Relaxed structures: PbZrO3

In PbZrO3, one Pb atom in 8 was replaced by Cu, Ga or Au. All runs used one cell of 40 atoms, in which the atoms and the lattice relaxed.

PbZrO3 (Imma), relaxed in r2SCAN:
{"group": "Imma", "cell": {"a": 5.857, "b": 8.196, "c": 5.896}, "sites": [["O", "4e", 0, 0.25, 0.0752], ["O", "8g", 0.25, 0.0455, 0.75], ["Pb", "4e", 0, 0.25, 0.5189], ["Zr", "4a", 0, 0, 0]]}

Cu substituting for Pb in PbZrO3 (Imma), 1 in 8, spin-polarized, relaxed in r2SCAN:
{"group": "Fmm2", "cell": {"a": 11.708, "b": 16.285, "c": 11.647}, "sites": [["Cu", "4a", 0, 0, 0.1281], ["O", "4a", 0, 0, 0.4172], ["O", "4a", 0, 0, 0.96], ["O", "8b", 0.25, 0.25, 0.1643], ["O", "8c", 0, 0.2495, 0.8385], ["O", "8d", 0.2342, 0, 0.5848], ["O", "16e", 0.1199, 0.0935, 0.2408], ["O", "16e", 0.1257, 0.1017, 0.7558], ["O", "16e", 0.126, 0.146, 0.4951], ["O", "16e", 0.1269, 0.1528, 0.0008], ["Pb", "4a", 0, 0, 0.6265], ["Pb", "8b", 0.25, 0.25, 0.3863], ["Pb", "8c", 0, 0.2478, 0.6132], ["Pb", "8d", 0.2396, 0, 0.3637], ["Zr", "8c", 0, 0.124, 0.8803], ["Zr", "8c", 0, 0.1242, 0.3682], ["Zr", "16e", 0.2495, 0.1236, 0.125]]}

Cu substituting for Pb in PbZrO3 (Imma), 1 in 8, spin-polarized, relaxed in PBEsol:
{"group": "Fmm2", "cell": {"a": 11.648, "b": 16.206, "c": 11.6}, "sites": [["Cu", "4a", 0, 0, 0.1232], ["O", "4a", 0, 0, 0.4172], ["O", "4a", 0, 0, 0.9555], ["O", "8b", 0.25, 0.25, 0.1663], ["O", "8c", 0, 0.2489, 0.8378], ["O", "8d", 0.2349, 0, 0.5832], ["O", "16e", 0.1213, 0.0954, 0.2424], ["O", "16e", 0.125, 0.101, 0.7547], ["O", "16e", 0.1259, 0.1468, 0.4958], ["O", "16e", 0.1272, 0.1529, 0.0003], ["Pb", "4a", 0, 0, 0.627], ["Pb", "8b", 0.25, 0.25, 0.3858], ["Pb", "8c", 0, 0.2474, 0.6144], ["Pb", "8d", 0.2394, 0, 0.365], ["Zr", "8c", 0, 0.1227, 0.8805], ["Zr", "8c", 0, 0.1247, 0.3682], ["Zr", "16e", 0.2492, 0.1235, 0.1255]]}

Ga substituting for Pb in PbZrO3 (Imma), 1 in 8, spin-polarized, relaxed in r2SCAN:
{"group": "Fmm2", "cell": {"a": 11.606, "b": 16.48, "c": 11.832}, "sites": [["Ga", "4a", 0, 0, 0.4152], ["O", "4a", 0, 0, 0.1017], ["O", "4a", 0, 0, 0.5705], ["O", "8b", 0.25, 0.25, 0.3387], ["O", "8c", 0, 0.2474, 0.6558], ["O", "8d", 0.2059, 0, 0.3943], ["O", "16e", 0.1206, 0.1424, 0.9895], ["O", "16e", 0.1233, 0.1468, 0.5012], ["O", "16e", 0.1236, 0.0945, 0.7514], ["O", "16e", 0.1392, 0.1188, 0.2325], ["Pb", "4a", 0, 0, 0.8671], ["Pb", "8b", 0.25, 0.25, 0.1327], ["Pb", "8c", 0, 0.2459, 0.8932], ["Pb", "8d", 0.244, 0, 0.147], ["Zr", "8c", 0, 0.1238, 0.1265], ["Zr", "8c", 0, 0.1267, 0.6297], ["Zr", "16e", 0.2443, 0.1252, 0.378]]}

Ga substituting for Pb in PbZrO3 (Imma), 1 in 8, spin-polarized, relaxed in PBEsol:
{"group": "Fmm2", "cell": {"a": 11.628, "b": 16.333, "c": 11.707}, "sites": [["Ga", "4a", 0, 0, 0.4029], ["O", "4a", 0, 0, 0.0855], ["O", "4a", 0, 0, 0.5635], ["O", "8b", 0.25, 0.25, 0.3352], ["O", "8c", 0, 0.2492, 0.6606], ["O", "8d", 0.2394, 0, 0.4109], ["O", "16e", 0.1233, 0.1472, 0.9971], ["O", "16e", 0.1236, 0.0981, 0.7489], ["O", "16e", 0.1245, 0.1488, 0.4999], ["O", "16e", 0.1302, 0.1062, 0.2443], ["Pb", "4a", 0, 0, 0.8681], ["Pb", "8b", 0.25, 0.25, 0.1188], ["Pb", "8c", 0, 0.2484, 0.889], ["Pb", "8d", 0.2445, 0, 0.1381], ["Zr", "8c", 0, 0.1231, 0.1282], ["Zr", "8c", 0, 0.1278, 0.6272], ["Zr", "16e", 0.2483, 0.1249, 0.3758]]}

Ga substituting for Pb in PbZrO3 (Imma), 1 in 8, spin-polarized, relaxed in r2SCAN+rVV10:
{"group": "Fmm2", "cell": {"a": 11.564, "b": 16.411, "c": 11.795}, "sites": [["Ga", "4a", 0, 0, 0.4135], ["O", "4a", 0, 0, 0.1009], ["O", "4a", 0, 0, 0.5698], ["O", "8b", 0.25, 0.25, 0.3387], ["O", "8c", 0, 0.2474, 0.6581], ["O", "8d", 0.2038, 0, 0.3965], ["O", "16e", 0.1207, 0.1428, 0.9898], ["O", "16e", 0.1236, 0.0939, 0.752], ["O", "16e", 0.1237, 0.1476, 0.502], ["O", "16e", 0.1394, 0.1181, 0.2325], ["Pb", "4a", 0, 0, 0.8682], ["Pb", "8b", 0.25, 0.25, 0.1303], ["Pb", "8c", 0, 0.2462, 0.8915], ["Pb", "8d", 0.2444, 0, 0.1446], ["Zr", "8c", 0, 0.124, 0.1265], ["Zr", "8c", 0, 0.1264, 0.6298], ["Zr", "16e", 0.2444, 0.1251, 0.3775]]}

Au substituting for Pb in PbZrO3 (Imma), 1 in 8, spin-polarized, relaxed in r2SCAN:
{"group": "Fmm2", "cell": {"a": 11.698, "b": 16.367, "c": 11.74}, "sites": [["Au", "4a", 0, 0, 0.3913], ["O", "4a", 0, 0, 0.0833], ["O", "4a", 0, 0, 0.5694], ["O", "8b", 0.25, 0.25, 0.3347], ["O", "8c", 0, 0.25, 0.1606], ["O", "8d", 0.2405, 0, 0.9132], ["O", "16e", 0.1233, 0.1013, 0.7487], ["O", "16e", 0.1233, 0.1487, 0.9983], ["O", "16e", 0.1281, 0.1507, 0.502], ["O", "16e", 0.1295, 0.1018, 0.2458], ["Pb", "4a", 0, 0, 0.8699], ["Pb", "8b", 0.25, 0.25, 0.1157], ["Pb", "8c", 0, 0.2466, 0.8883], ["Pb", "8d", 0.2464, 0, 0.1371], ["Zr", "8c", 0, 0.1233, 0.1287], ["Zr", "8c", 0, 0.1271, 0.6252], ["Zr", "16e", 0.2481, 0.1241, 0.375]]}

Au substituting for Pb in PbZrO3 (Imma), 1 in 8, spin-polarized, relaxed in PBEsol:
{"group": "Fmm2", "cell": {"a": 11.637, "b": 16.263, "c": 11.68}, "sites": [["Au", "4a", 0, 0, 0.3873], ["O", "4a", 0, 0, 0.0817], ["O", "4a", 0, 0, 0.5677], ["O", "8b", 0.25, 0.25, 0.334], ["O", "8c", 0, 0.2499, 0.663], ["O", "8d", 0.2364, 0, 0.9157], ["O", "16e", 0.1231, 0.1494, 0.9984], ["O", "16e", 0.1231, 0.1013, 0.749], ["O", "16e", 0.1289, 0.1514, 0.5028], ["O", "16e", 0.1299, 0.1012, 0.2457], ["Pb", "4a", 0, 0, 0.8702], ["Pb", "8b", 0.25, 0.25, 0.1165], ["Pb", "8c", 0, 0.2468, 0.8866], ["Pb", "8d", 0.2472, 0, 0.1358], ["Zr", "8c", 0, 0.1236, 0.1283], ["Zr", "8c", 0, 0.1261, 0.6242], ["Zr", "16e", 0.248, 0.1238, 0.3753]]}

Au substituting for Pb in PbZrO3 (Imma), 1 in 8, spin-polarized, relaxed in r2SCAN+rVV10:
{"group": "Fmm2", "cell": {"a": 11.656, "b": 16.304, "c": 11.711}, "sites": [["Au", "4a", 0, 0, 0.3891], ["O", "4a", 0, 0, 0.0825], ["O", "4a", 0, 0, 0.5683], ["O", "8b", 0.25, 0.25, 0.3344], ["O", "8c", 0, 0.2499, 0.6618], ["O", "8d", 0.2394, 0, 0.9145], ["O", "16e", 0.1233, 0.1011, 0.7488], ["O", "16e", 0.1234, 0.149, 0.9986], ["O", "16e", 0.1282, 0.151, 0.5022], ["O", "16e", 0.1292, 0.1012, 0.2462], ["Pb", "4a", 0, 0, 0.8701], ["Pb", "8b", 0.25, 0.25, 0.116], ["Pb", "8c", 0, 0.2469, 0.8871], ["Pb", "8d", 0.2464, 0, 0.1362], ["Zr", "8c", 0, 0.1235, 0.1284], ["Zr", "8c", 0, 0.1266, 0.6248], ["Zr", "16e", 0.2481, 0.124, 0.375]]}
